Computed properties of Sc4Rh8Zn2CdGa (I4/mmm)

This crystal was derived from Sc2Rh4ZnGa (P4/mmm) by replacing 50% of the Ga by Cd in an ordered pattern.

The geometry is from r2SCAN (VASP, 450 eV cutoff) under symmetry constraints. Values from PBEsol (VASP), the machine-learned potential PET-MAD-S 1.6 and BEEF-vdW (VASP) follow a separate relaxation.

Computing times, on virtual CPUs of a shared AMD EPYC server
Method | k-points | One run
r2SCAN (VASP) | 5×5×5 | not given
r2SCAN (GPAW) | 5×5×5 | 60 min on 8 CPUs
PBEsol (VASP) | 5×5×5 | not given
BEEF-vdW (VASP) | 5×5×5 | not given
PET-MAD-S 1.6 | n/a | under 1 s on 1 CPU
One run is the wall time to compute the 16-atom cell from scratch, at fixed geometry with those k-points, plus any analysis of its bands, orbitals and charges, which differs between methods.

BEEF-vdW is a GGA with nonlocal correlation for dispersion forces, fitted with surface chemistry in mind. The density of states is a broadened average over interpolated bands, and can be 20% or more from the value at the Fermi level itself.

The crystal is tetragonal (I4/mmm). Its primitive cell in POSCAR format:
Sc4Rh8Zn2CdGa
1.0
-4.4223 4.4223 0
-4.4223 -4.4223 0
4.4223 0 6.2319
Sc Zn Cd Ga Rh
4 2 1 1 8
Direct
0 0 0
0.5 0.5 0
0.245 0.745 0.4901
0.755 0.255 0.5099
0.25 0.25 0.5
0.75 0.75 0.5
0 0.5 0
0.5 0 0
0.3858 0.8858 0.2538
0.868 0.368 0.2538
0.6142 0.1142 0.7462
0.132 0.632 0.7462
0.868 0.8858 0.2538
0.3858 0.368 0.2538
0.132 0.1142 0.7462
0.6142 0.632 0.7462

At 0 K, PET-MAD-S 1.6 finds no imaginary vibration in a supercell of 64 atoms.

Formation energy (eV/atom): r2SCAN gives −0.843, PBEsol gives −0.768, PET-MAD-S 1.6 gives −0.849, BEEF-vdW gives −0.798
Volume per atom (Å³): r2SCAN gives 15.23, PBEsol gives 14.92, PET-MAD-S 1.6 gives 15.11, BEEF-vdW gives 15.77
Bulk modulus (GPa): PET-MAD-S 1.6 gives 156
Density of states within 0.4 eV of E_F (states/eV per atom): r2SCAN gives 0.39, PBEsol gives 0.43, BEEF-vdW gives 0.43

It has no band gap in r2SCAN.